Relaxed structures: PdSeS

Films of PdSeS with (100) faces were cut to different thicknesses. Each has the bulk's composition, and bare surfaces. Indices refer to the conventional cell of the ordered crystal (Pca21). The in-plane lattice was held at the bulk's, and all atoms relaxed.

PdSeS (Pca21), relaxed in PBEsol (GPAW):
{"group": "Pca2_1", "cell": {"a": 5.637, "b": 7.309, "c": 5.722}, "sites": [["Pd", "4a", 0.0055, 0.7689, 0.0031], ["S", "4a", 0.1123, 0.8499, 0.3833], ["Se", "4a", 0.1069, 0.3346, 0.1136]]}

The (100) surface of PdSeS (Pca21), 5.7 Å film, relaxed in PBEsol (GPAW):
12
Lattice="7.3078 0 0 0 5.7221 0 0 0 17.1171" pbc="T T F"
Se 2.326 3.539 6.514
S 6.421 5.016 6.51
Pd 1.328 5.693 7.125
Pd 5.926 2.888 7.298
Se 4.981 0.636 7.564
S 0.942 2.254 7.619
S 0.942 5.115 9.498
Se 4.981 3.497 9.553
Pd 5.926 0.027 9.819
Pd 1.328 2.832 9.992
Se 2.326 0.678 10.603
S 6.421 2.155 10.607

The (100) surface of PdSeS (Pca21), 8.5 Å film, relaxed in PBEsol (GPAW):
18
Lattice="7.3078 0 0 0 5.7221 0 0 0 19.9594" pbc="T T F"
Se 2.788 3.591 6.563
S 6.944 4.928 6.855
Pd 1.897 5.71 7.267
Se 5.379 0.663 7.534
S 1.522 2.241 7.787
Pd 6.587 2.87 7.892
Se 4.543 3.509 9.125
S 1.417 5.088 9.528
Pd 5.298 0.009 9.906
Pd 2.01 2.87 10.054
S 5.891 2.227 10.431
Se 2.765 0.648 10.834
Pd 0.721 0.009 12.067
S 5.785 5.102 12.173
Se 1.929 3.524 12.426
Pd 5.41 2.849 12.693
S 0.364 2.067 13.105
Se 4.519 0.73 13.397
